Trigonal BaCa3Sn8 from first principles

BaCa3Sn8 was built from BaSi2 (P4332) by replacing 75% of the Ba by Ca in an ordered pattern, then replacing Si by Sn.

The geometry is from r2SCAN (our DFT code, 500 eV cutoff) under symmetry constraints. Values from the hybrid HSE06 (our DFT code), PBEsol (our DFT code) and the machine-learned potential PET-MAD-S 1.6 follow a separate relaxation.

Computing times, on virtual CPUs of a shared AMD EPYC server
Method | k-points | One run
r2SCAN (our DFT code) | 5×5×5 | 2.1 min on 1 CPU
PBEsol (our DFT code) | 5×5×5 | 75 s on 1 CPU
r2SCAN+rVV10+SOC (our DFT code) | 5×5×5 | 2.6 min on 4 CPUs
TASK (VASP) | 5×5×5 | not given
HISS (our DFT code) | 5×5×5 | 2.3 min on 8 CPUs
HSE06 (our DFT code) | 5×5×5 | 2.1 min on 8 CPUs
PET-MAD-S 1.6 | n/a | under 1 s on 1 CPU
One run is the wall time to compute the 12-atom cell from scratch, at fixed geometry with those k-points, plus any analysis of its bands, orbitals and charges, which differs between methods.

A machine-learned potential finds that this structure, once disturbed, distorts and gains at least 56 meV per atom. HSE06 tends to make a metal's bands too wide and its moments too large, so a GGA is often nearer to measurement. The density of states is a broadened average over interpolated bands, and can be 20% or more from the value at the Fermi level itself.

The crystal is trigonal (R32). Its primitive cell in POSCAR format:
BaCa3Sn8
1.0
7.3815 -0.1729 0.1729
-0.1729 7.3815 0.1729
0.1729 0.1729 7.3815
Sn Ca Ba
8 3 1
Direct
0.4587 0.4453 0.4404
0.2913 0.6904 0.1953
0.0407 0.5407 0.9593
0.1904 0.3047 0.7087
0.9453 0.0596 0.5413
0.8047 0.7913 0.8096
0.5596 0.9587 0.0547
0.7093 0.2093 0.2907
0.1331 0.1169 0.125
0.6169 0.375 0.8669
0.875 0.6331 0.3831
0.375 0.875 0.625

Method | Formation energy (eV/atom) | Volume per atom (Å³) | Density of states within 0.4 eV of E_F (states/eV per atom) | Highest phonon at Γ (cm⁻¹)
r2SCAN | −0.383 | 33.46 | 0.23 | 182
HSE06 | −0.335 | 33.48 | 0.20 | n/a
PBEsol | −0.369 | 32.54 | 0.31 | 182
PET-MAD-S 1.6 | −0.367 | 33.48 | n/a | 181

It has no band gap in r2SCAN, and the states at the Fermi level are mainly Sn p. It has none in HISS or HSE06 either.

At 0 K, r2SCAN finds it unstable, with imaginary vibration at the zone centre (down to 64i cm⁻¹).